Relaxed structures: Te

One point defect at a time was put into pure Te: Te vacancy; F interstitial. The perfect cell has 27 atoms. Its lattice was held, and the atoms relaxed.

A neutral F interstitial in Te (P3121), 27-atom cell, relaxed in PBEsol (GPAW):
28
Lattice="-3.7268 6.455 5.95 -7.4536 0 -5.95 -3.7268 -6.455 5.95" pbc="T T T"
Te -6.421 0.517 -3.992
Te -8.501 0.517 -1.972
Te -11.157 -3.295 0.034
Te -7.469 -1.276 -0.003
Te -11.169 0.898 0.01
Te -3.733 0.98 -0.006
Te -7.491 3.16 -0.048
Te -6.453 4.899 1.949
Te -6.368 -3.729 1.994
Te -2.644 -1.546 2.01
Te -10.119 -1.401 1.966
Te -6.406 0.595 1.952
Te -10.131 2.74 1.967
Te -2.711 2.754 1.994
F -11.183 -3.632 2.965
Te -8.481 -3.702 3.944
Te -8.477 0.608 3.948
Te -4.825 2.725 3.942
Te -8.55 4.91 3.925
Te -4.741 -1.557 3.986
Te -12.255 -1.401 3.97
Te -12.243 2.74 3.971
Te -7.46 -1.237 5.943
Te -11.204 0.899 5.928
Te -7.46 3.131 5.943
Te -3.724 5.177 5.94
Te -6.443 0.607 7.938
Te -8.514 0.594 9.935
